Computed properties of Mo3Ge2Sn (P3m1)

This crystal was built from Si3Ge2Sn (P3m1; itself made from Ge by substitution) by replacing Si by Mo.

r2SCAN: meta-GGA DFT (our DFT code), gave the structure
HSE06: hybrid DFT (our DFT code), at the r2SCAN geometry

Computing times, on virtual CPUs of a shared AMD EPYC server
Method | k-points | One run
r2SCAN (our DFT code) | 8×8×2 | 3.1 min on 1 CPU
r2SCAN (GPAW) | 8×8×2 | not given
r2SCAN (our DFT code, second run) | 8×8×2 | 2 min on 1 CPU
mBEEF (VASP) | 8×8×2 | not given
HSE06 (our DFT code) | 8×8×2 | 2.5 min on 12 CPUs
HSE06 (VASP) | 5×5×1 | not given
PBEsol+DMFT (w2dynamics) | 10×10×2 | not given
One run is the wall time to compute the 12-atom cell from scratch, at fixed geometry with those k-points, plus any analysis of its bands, orbitals and charges, which differs between methods. DMFT's k-points and times are for primitive cells, which can have fewer atoms, and one run covers its bands and all the iterations of its loop.

An atom moved by 1.3 Å as the cell relaxed, so its bonds may not be those that it was built with. The cell's proportions changed by 22% as it relaxed. A machine-learned potential finds that this structure, once disturbed, distorts and gains at least 384 meV per atom. r2SCAN tends to overstate a metal's moments. HSE06 tends to make a metal's bands too wide and its moments too large, so a GGA is often nearer to measurement. The density of states is a broadened average over interpolated bands, and can be 20% or more from the value at the Fermi level itself. The spins were started parallel, and another order may lie lower.

Property | r2SCAN | HSE06
Formation energy (eV/atom) | 0.609 | n/a
Spin moment per atom (μB) | 0.35 | 0.37
Volume per atom (Å³) | 21.14 | n/a
Density of states within 0.4 eV of E_F (states/eV per atom) | 0.55 | 0.39

It has no band gap in r2SCAN, and the states at the Fermi level are mainly Mo d. It has none in HSE06 either. PBEsol in our DFT code disagrees on the density of states within 0.4 eV of E_F, giving 0.83 states/eV per atom. OptB88-vdW in the program VASP disagrees on the density of states within 0.4 eV of E_F, giving 0.81 states/eV per atom. The hybrid HISS in our DFT code has no result, as its electronic state failed the program's own checks. The machine-learned potential MACE-MPA-0 has no result, as it relaxes the crystal to another structure. Dynamical mean-field theory (PBEsol+DMFT in w2dynamics; U = 3.2 eV and J = 0.53 eV on Mo d) describes the paramagnet at 600 K. Such results depend on U and J. The paramagnet is a bad metal, in which d electrons of Mo scatter too strongly to form quasiparticles, so it has no mass enhancement. It has unscreened d moments of up to 2.0 μB.

In r2SCAN it is unstable against its elements.

The crystal is trigonal, P3m1 (No. 156), with a = 4.174 Å, c = 16.812 Å. Its sites are Mo 1b (1/3, 2/3, 0.2311), 1c (2/3, 1/3, 0.1765), 1c (2/3, 1/3, 0.3399), 1a (0, 0, 0.2827), 1b (1/3, 2/3, 0.6769), 1a (0, 0, 0.8542); Ge 1a (0, 0, 0.0132), 1b (1/3, 2/3, 0.0776), 1a (0, 0, 0.4348), 1c (2/3, 1/3, 0.9052); Sn 1b (1/3, 2/3, 0.5096), 1c (2/3, 1/3, 0.7482).